Relaxed structures: Nb5Ni

A uniaxial stress strained Nb5Ni along [001]. Positive strain is tensile. The atoms and the rest of the lattice relaxed, so that the only stress is the imposed one.

Nb5Ni (Cmmm), relaxed in PBEsol (VASP):
{"group": "Cmmm", "cell": {"a": 4.522, "b": 13.224, "c": 3.271}, "sites": [["Nb", "2a", 0, 0, 0], ["Nb", "4i", 0, 0.3374, 0], ["Nb", "4j", 0, 0.1628, 0.5], ["Ni", "2c", 0, 0.5, 0.5]]}

Nb5Ni (Cmmm), -2% uniaxial strain along [001], relaxed in r2SCAN (VASP):
{"group": "Cmmm", "cell": {"a": 4.598, "b": 13.416, "c": 3.233}, "sites": [["Nb", "2a", 0, 0, 0], ["Nb", "4i", 0, 0.3376, 0], ["Nb", "4j", 0, 0.1631, 0.5], ["Ni", "2c", 0, 0.5, 0.5]]}

Nb5Ni (Cmmm), -2% uniaxial strain along [001], relaxed in PBEsol (VASP):
{"group": "Cmmm", "cell": {"a": 4.547, "b": 13.339, "c": 3.205}, "sites": [["Nb", "2a", 0, 0, 0], ["Nb", "4i", 0, 0.3374, 0], ["Nb", "4j", 0, 0.1631, 0.5], ["Ni", "2c", 0, 0.5, 0.5]]}

Nb5Ni (Cmmm), -1% uniaxial strain along [001], relaxed in r2SCAN (VASP):
{"group": "Cmmm", "cell": {"a": 4.584, "b": 13.359, "c": 3.266}, "sites": [["Nb", "2a", 0, 0, 0], ["Nb", "4i", 0, 0.3375, 0], ["Nb", "4j", 0, 0.163, 0.5], ["Ni", "2c", 0, 0.5, 0.5]]}

Nb5Ni (Cmmm), -1% uniaxial strain along [001], relaxed in PBEsol (VASP):
{"group": "Cmmm", "cell": {"a": 4.534, "b": 13.282, "c": 3.238}, "sites": [["Nb", "2a", 0, 0, 0], ["Nb", "4i", 0, 0.3374, 0], ["Nb", "4j", 0, 0.163, 0.5], ["Ni", "2c", 0, 0.5, 0.5]]}

Nb5Ni (Cmmm), +1% uniaxial strain along [001], relaxed in r2SCAN (VASP):
{"group": "Cmmm", "cell": {"a": 4.556, "b": 13.259, "c": 3.332}, "sites": [["Nb", "2a", 0, 0, 0], ["Nb", "4i", 0, 0.3376, 0], ["Nb", "4j", 0, 0.1626, 0.5], ["Ni", "2c", 0, 0.5, 0.5]]}

Nb5Ni (Cmmm), +1% uniaxial strain along [001], relaxed in PBEsol (VASP):
{"group": "Cmmm", "cell": {"a": 4.51, "b": 13.169, "c": 3.303}, "sites": [["Nb", "2a", 0, 0, 0], ["Nb", "4i", 0, 0.3374, 0], ["Nb", "4j", 0, 0.1627, 0.5], ["Ni", "2c", 0, 0.5, 0.5]]}

Nb5Ni (Cmmm), +2% uniaxial strain along [001], relaxed in r2SCAN (VASP):
{"group": "Cmmm", "cell": {"a": 4.542, "b": 13.209, "c": 3.365}, "sites": [["Nb", "2a", 0, 0, 0], ["Nb", "4i", 0, 0.3377, 0], ["Nb", "4j", 0, 0.1624, 0.5], ["Ni", "2c", 0, 0.5, 0.5]]}

Nb5Ni (Cmmm), +2% uniaxial strain along [001], relaxed in PBEsol (VASP):
{"group": "Cmmm", "cell": {"a": 4.497, "b": 13.117, "c": 3.336}, "sites": [["Nb", "2a", 0, 0, 0], ["Nb", "4i", 0, 0.3375, 0], ["Nb", "4j", 0, 0.1625, 0.5], ["Ni", "2c", 0, 0.5, 0.5]]}

Nb5Ni (Cmmm), +2% uniaxial strain along [001], other dimensions held, relaxed in r2SCAN (VASP):
{"group": "Cmmm", "cell": {"a": 4.57, "b": 13.308, "c": 3.365}, "sites": [["Nb", "2a", 0, 0, 0], ["Nb", "4i", 0, 0.3376, 0], ["Nb", "4j", 0, 0.1625, 0.5], ["Ni", "2c", 0, 0.5, 0.5]]}

Nb5Ni (Cmmm), +2% uniaxial strain along [001], other dimensions held, relaxed in PBEsol (VASP):
{"group": "Cmmm", "cell": {"a": 4.522, "b": 13.224, "c": 3.336}, "sites": [["Nb", "2a", 0, 0, 0], ["Nb", "4i", 0, 0.3374, 0], ["Nb", "4j", 0, 0.1626, 0.5], ["Ni", "2c", 0, 0.5, 0.5]]}
